Relaxed structures: MgHg4SeTe4

Hydrostatic pressure was applied to MgHg4SeTe4. The atoms and the lattice relaxed at each pressure.

MgHg4SeTe4 (Imm2), relaxed in GAM (VASP):
{"group": "Imm2", "cell": {"a": 4.713, "b": 4.745, "c": 33.158}, "sites": [["Hg", "2a", 0, 0, 0.092], ["Hg", "2a", 0, 0, 0.3012], ["Hg", "2a", 0, 0, 0.6962], ["Hg", "2a", 0, 0, 0.906], ["Mg", "2a", 0, 0, 0.5061], ["Se", "2b", 0, 0.5, 0.0445], ["Te", "2b", 0, 0.5, 0.2485], ["Te", "2b", 0, 0.5, 0.4583], ["Te", "2b", 0, 0.5, 0.6438], ["Te", "2b", 0, 0.5, 0.8534]]}

MgHg4SeTe4 (Imm2), relaxed in r2SCAN+rVV10 (our DFT code):
{"group": "Imm2", "cell": {"a": 4.561, "b": 4.566, "c": 31.731}, "sites": [["Hg", "2b", 0, 0.5, 0.0925], ["Hg", "2b", 0, 0.5, 0.3008], ["Hg", "2b", 0, 0.5, 0.6964], ["Hg", "2b", 0, 0.5, 0.905], ["Mg", "2b", 0, 0.5, 0.5069], ["Se", "2a", 0, 0, 0.0462], ["Te", "2a", 0, 0, 0.2483], ["Te", "2a", 0, 0, 0.4571], ["Te", "2a", 0, 0, 0.6441], ["Te", "2a", 0, 0, 0.8527]]}

MgHg4SeTe4 (Imm2), relaxed in LC-ωPBE (our DFT code):
{"group": "Imm2", "cell": {"a": 4.484, "b": 4.496, "c": 31.51}, "sites": [["Hg", "2a", 0, 0, 0.096], ["Hg", "2a", 0, 0, 0.3031], ["Hg", "2a", 0, 0, 0.6995], ["Hg", "2a", 0, 0, 0.9062], ["Mg", "2a", 0, 0, 0.4934], ["Se", "2b", 0, 0.5, 0.4524], ["Te", "2b", 0, 0.5, 0.0445], ["Te", "2b", 0, 0.5, 0.2517], ["Te", "2b", 0, 0.5, 0.6481], ["Te", "2b", 0, 0.5, 0.8552]]}

MgHg4SeTe4 (Imm2), relaxed in LDA (CP2K):
{"group": "Imm2", "cell": {"a": 4.53, "b": 4.533, "c": 31.525}, "sites": [["Hg", "2b", 0, 0.5, 0.0956], ["Hg", "2b", 0, 0.5, 0.3036], ["Hg", "2b", 0, 0.5, 0.6995], ["Hg", "2b", 0, 0.5, 0.9072], ["Mg", "2b", 0, 0.5, 0.4931], ["Se", "2a", 0, 0, 0.4526], ["Te", "2a", 0, 0, 0.0437], ["Te", "2a", 0, 0, 0.2517], ["Te", "2a", 0, 0, 0.6477], ["Te", "2a", 0, 0, 0.8556]]}

MgHg4SeTe4 (Imm2), at 1 GPa, relaxed in r2SCAN (our DFT code):
{"group": "Imm2", "cell": {"a": 4.557, "b": 4.562, "c": 31.67}, "sites": [["Hg", "2b", 0, 0.5, 0.0923], ["Hg", "2b", 0, 0.5, 0.3009], ["Hg", "2b", 0, 0.5, 0.6963], ["Hg", "2b", 0, 0.5, 0.9053], ["Mg", "2b", 0, 0.5, 0.5069], ["Se", "2a", 0, 0, 0.0459], ["Te", "2a", 0, 0, 0.2483], ["Te", "2a", 0, 0, 0.4574], ["Te", "2a", 0, 0, 0.6439], ["Te", "2a", 0, 0, 0.8528]]}

MgHg4SeTe4 (Imm2), at 1 GPa, relaxed in PBEsol (our DFT code):
{"group": "Imm2", "cell": {"a": 4.526, "b": 4.531, "c": 31.341}, "sites": [["Hg", "2b", 0, 0.5, 0.0951], ["Hg", "2b", 0, 0.5, 0.3036], ["Hg", "2b", 0, 0.5, 0.6993], ["Hg", "2b", 0, 0.5, 0.9074], ["Mg", "2b", 0, 0.5, 0.493], ["Se", "2a", 0, 0, 0.4535], ["Te", "2a", 0, 0, 0.0432], ["Te", "2a", 0, 0, 0.2517], ["Te", "2a", 0, 0, 0.6474], ["Te", "2a", 0, 0, 0.8558]]}

MgHg4SeTe4 (Imm2), at 1 GPa, relaxed in GAM (VASP):
{"group": "Imm2", "cell": {"a": 4.669, "b": 4.694, "c": 32.754}, "sites": [["Hg", "2b", 0, 0.5, 0.0918], ["Hg", "2b", 0, 0.5, 0.3012], ["Hg", "2b", 0, 0.5, 0.6962], ["Hg", "2b", 0, 0.5, 0.9061], ["Mg", "2b", 0, 0.5, 0.5063], ["Se", "2a", 0, 0, 0.0444], ["Te", "2a", 0, 0, 0.2485], ["Te", "2a", 0, 0, 0.4585], ["Te", "2a", 0, 0, 0.6437], ["Te", "2a", 0, 0, 0.8534]]}

MgHg4SeTe4 (Imm2), at 1 GPa, relaxed in r2SCAN+rVV10 (our DFT code):
{"group": "Imm2", "cell": {"a": 4.536, "b": 4.537, "c": 31.421}, "sites": [["Hg", "2a", 0, 0, 0.0948], ["Hg", "2a", 0, 0, 0.3037], ["Hg", "2a", 0, 0, 0.6992], ["Hg", "2a", 0, 0, 0.9077], ["Mg", "2a", 0, 0, 0.4929], ["Se", "2b", 0, 0.5, 0.4541], ["Te", "2b", 0, 0.5, 0.0427], ["Te", "2b", 0, 0.5, 0.2517], ["Te", "2b", 0, 0.5, 0.6473], ["Te", "2b", 0, 0.5, 0.8561]]}

MgHg4SeTe4 (Imm2), at 1 GPa, relaxed in LC-ωPBE (our DFT code):
{"group": "Imm2", "cell": {"a": 4.459, "b": 4.473, "c": 31.277}, "sites": [["Hg", "2b", 0, 0.5, 0.0958], ["Hg", "2b", 0, 0.5, 0.3031], ["Hg", "2b", 0, 0.5, 0.6994], ["Hg", "2b", 0, 0.5, 0.9065], ["Mg", "2b", 0, 0.5, 0.4933], ["Se", "2a", 0, 0, 0.4527], ["Te", "2a", 0, 0, 0.0442], ["Te", "2a", 0, 0, 0.2517], ["Te", "2a", 0, 0, 0.648], ["Te", "2a", 0, 0, 0.8553]]}

MgHg4SeTe4 (Imm2), at 1 GPa, relaxed in LDA (CP2K):
{"group": "Imm2", "cell": {"a": 4.502, "b": 4.507, "c": 31.249}, "sites": [["Hg", "2b", 0, 0.5, 0.0954], ["Hg", "2b", 0, 0.5, 0.3036], ["Hg", "2b", 0, 0.5, 0.6994], ["Hg", "2b", 0, 0.5, 0.9075], ["Mg", "2b", 0, 0.5, 0.493], ["Se", "2a", 0, 0, 0.4529], ["Te", "2a", 0, 0, 0.0434], ["Te", "2a", 0, 0, 0.2517], ["Te", "2a", 0, 0, 0.6475], ["Te", "2a", 0, 0, 0.8557]]}

MgHg4SeTe4 (Imm2), at 2 GPa, relaxed in r2SCAN (our DFT code):
{"group": "Imm2", "cell": {"a": 4.533, "b": 4.534, "c": 31.375}, "sites": [["Hg", "2b", 0, 0.5, 0.0945], ["Hg", "2b", 0, 0.5, 0.3038], ["Hg", "2b", 0, 0.5, 0.6991], ["Hg", "2b", 0, 0.5, 0.9079], ["Mg", "2b", 0, 0.5, 0.4929], ["Se", "2a", 0, 0, 0.4543], ["Te", "2a", 0, 0, 0.0424], ["Te", "2a", 0, 0, 0.2517], ["Te", "2a", 0, 0, 0.6471], ["Te", "2a", 0, 0, 0.8562]]}

MgHg4SeTe4 (Imm2), at 2 GPa, relaxed in PBEsol (our DFT code):
{"group": "Imm2", "cell": {"a": 4.499, "b": 4.509, "c": 31.043}, "sites": [["Hg", "2b", 0, 0.5, 0.0949], ["Hg", "2b", 0, 0.5, 0.3037], ["Hg", "2b", 0, 0.5, 0.6992], ["Hg", "2b", 0, 0.5, 0.9077], ["Mg", "2b", 0, 0.5, 0.4928], ["Se", "2a", 0, 0, 0.4538], ["Te", "2a", 0, 0, 0.043], ["Te", "2a", 0, 0, 0.2517], ["Te", "2a", 0, 0, 0.6473], ["Te", "2a", 0, 0, 0.856]]}

MgHg4SeTe4 (Imm2), at 2 GPa, relaxed in GAM (VASP):
{"group": "Imm2", "cell": {"a": 4.631, "b": 4.651, "c": 32.397}, "sites": [["Hg", "2a", 0, 0, 0.0917], ["Hg", "2a", 0, 0, 0.3012], ["Hg", "2a", 0, 0, 0.6961], ["Hg", "2a", 0, 0, 0.9061], ["Mg", "2a", 0, 0, 0.5064], ["Se", "2b", 0, 0.5, 0.0443], ["Te", "2b", 0, 0.5, 0.2485], ["Te", "2b", 0, 0.5, 0.4586], ["Te", "2b", 0, 0.5, 0.6436], ["Te", "2b", 0, 0.5, 0.8535]]}

MgHg4SeTe4 (Imm2), at 2 GPa, relaxed in r2SCAN+rVV10 (our DFT code):
{"group": "Imm2", "cell": {"a": 4.51, "b": 4.516, "c": 31.127}, "sites": [["Hg", "2b", 0, 0.5, 0.0946], ["Hg", "2b", 0, 0.5, 0.3037], ["Hg", "2b", 0, 0.5, 0.6991], ["Hg", "2b", 0, 0.5, 0.9079], ["Mg", "2b", 0, 0.5, 0.4928], ["Se", "2a", 0, 0, 0.4543], ["Te", "2a", 0, 0, 0.0424], ["Te", "2a", 0, 0, 0.2517], ["Te", "2a", 0, 0, 0.6472], ["Te", "2a", 0, 0, 0.8562]]}

MgHg4SeTe4 (Imm2), at 2 GPa, relaxed in LC-ωPBE (our DFT code):
{"group": "Imm2", "cell": {"a": 4.435, "b": 4.452, "c": 31.073}, "sites": [["Hg", "2b", 0, 0.5, 0.0956], ["Hg", "2b", 0, 0.5, 0.3032], ["Hg", "2b", 0, 0.5, 0.6993], ["Hg", "2b", 0, 0.5, 0.9067], ["Mg", "2b", 0, 0.5, 0.4932], ["Se", "2a", 0, 0, 0.4529], ["Te", "2a", 0, 0, 0.044], ["Te", "2a", 0, 0, 0.2517], ["Te", "2a", 0, 0, 0.6479], ["Te", "2a", 0, 0, 0.8555]]}

MgHg4SeTe4 (Imm2), at 2 GPa, relaxed in LDA (CP2K):
{"group": "Imm2", "cell": {"a": 4.477, "b": 4.485, "c": 30.985}, "sites": [["Hg", "2a", 0, 0, 0.0951], ["Hg", "2a", 0, 0, 0.3037], ["Hg", "2a", 0, 0, 0.6993], ["Hg", "2a", 0, 0, 0.9077], ["Mg", "2a", 0, 0, 0.4929], ["Se", "2b", 0, 0.5, 0.4531], ["Te", "2b", 0, 0.5, 0.0431], ["Te", "2b", 0, 0.5, 0.2517], ["Te", "2b", 0, 0.5, 0.6474], ["Te", "2b", 0, 0.5, 0.8559]]}

MgHg4SeTe4 (Imm2), at 4 GPa, relaxed in r2SCAN (our DFT code):
{"group": "Imm2", "cell": {"a": 4.487, "b": 4.497, "c": 30.807}, "sites": [["Hg", "2b", 0, 0.5, 0.0942], ["Hg", "2b", 0, 0.5, 0.3039], ["Hg", "2b", 0, 0.5, 0.6989], ["Hg", "2b", 0, 0.5, 0.9084], ["Mg", "2b", 0, 0.5, 0.4926], ["Se", "2a", 0, 0, 0.4548], ["Te", "2a", 0, 0, 0.042], ["Te", "2a", 0, 0, 0.2518], ["Te", "2a", 0, 0, 0.6469], ["Te", "2a", 0, 0, 0.8566]]}

MgHg4SeTe4 (Imm2), at 4 GPa, relaxed in PBEsol (our DFT code):
{"group": "Imm2", "cell": {"a": 4.455, "b": 4.478, "c": 30.451}, "sites": [["Hg", "2b", 0, 0.5, 0.0944], ["Hg", "2b", 0, 0.5, 0.3038], ["Hg", "2b", 0, 0.5, 0.699], ["Hg", "2b", 0, 0.5, 0.9082], ["Mg", "2b", 0, 0.5, 0.4924], ["Se", "2a", 0, 0, 0.4544], ["Te", "2a", 0, 0, 0.0424], ["Te", "2a", 0, 0, 0.2518], ["Te", "2a", 0, 0, 0.6471], ["Te", "2a", 0, 0, 0.8565]]}

MgHg4SeTe4 (Imm2), at 4 GPa, relaxed in GAM (VASP):
{"group": "Imm2", "cell": {"a": 4.571, "b": 4.583, "c": 31.764}, "sites": [["Hg", "2b", 0, 0.5, 0.0913], ["Hg", "2b", 0, 0.5, 0.3012], ["Hg", "2b", 0, 0.5, 0.696], ["Hg", "2b", 0, 0.5, 0.9064], ["Mg", "2b", 0, 0.5, 0.5066], ["Se", "2a", 0, 0, 0.0441], ["Te", "2a", 0, 0, 0.2485], ["Te", "2a", 0, 0, 0.4589], ["Te", "2a", 0, 0, 0.6434], ["Te", "2a", 0, 0, 0.8536]]}

MgHg4SeTe4 (Imm2), at 4 GPa, relaxed in r2SCAN+rVV10 (our DFT code):
{"group": "Imm2", "cell": {"a": 4.469, "b": 4.485, "c": 30.537}, "sites": [["Hg", "2a", 0, 0, 0.0941], ["Hg", "2a", 0, 0, 0.3039], ["Hg", "2a", 0, 0, 0.6989], ["Hg", "2a", 0, 0, 0.9084], ["Mg", "2a", 0, 0, 0.4924], ["Se", "2b", 0, 0.5, 0.4548], ["Te", "2b", 0, 0.5, 0.0419], ["Te", "2b", 0, 0.5, 0.2518], ["Te", "2b", 0, 0.5, 0.647], ["Te", "2b", 0, 0.5, 0.8566]]}

MgHg4SeTe4 (Imm2), at 4 GPa, relaxed in LC-ωPBE (our DFT code):
{"group": "Imm2", "cell": {"a": 4.394, "b": 4.419, "c": 30.662}, "sites": [["Hg", "2b", 0, 0.5, 0.0952], ["Hg", "2b", 0, 0.5, 0.3033], ["Hg", "2b", 0, 0.5, 0.6992], ["Hg", "2b", 0, 0.5, 0.9072], ["Mg", "2b", 0, 0.5, 0.4929], ["Se", "2a", 0, 0, 0.4534], ["Te", "2a", 0, 0, 0.0435], ["Te", "2a", 0, 0, 0.2518], ["Te", "2a", 0, 0, 0.6477], ["Te", "2a", 0, 0, 0.8558]]}

MgHg4SeTe4 (Imm2), at 4 GPa, relaxed in LDA (CP2K):
{"group": "Imm2", "cell": {"a": 4.435, "b": 4.454, "c": 30.444}, "sites": [["Hg", "2b", 0, 0.5, 0.0946], ["Hg", "2b", 0, 0.5, 0.3039], ["Hg", "2b", 0, 0.5, 0.6991], ["Hg", "2b", 0, 0.5, 0.9083], ["Mg", "2b", 0, 0.5, 0.4924], ["Se", "2a", 0, 0, 0.4537], ["Te", "2a", 0, 0, 0.0425], ["Te", "2a", 0, 0, 0.2518], ["Te", "2a", 0, 0, 0.6472], ["Te", "2a", 0, 0, 0.8564]]}
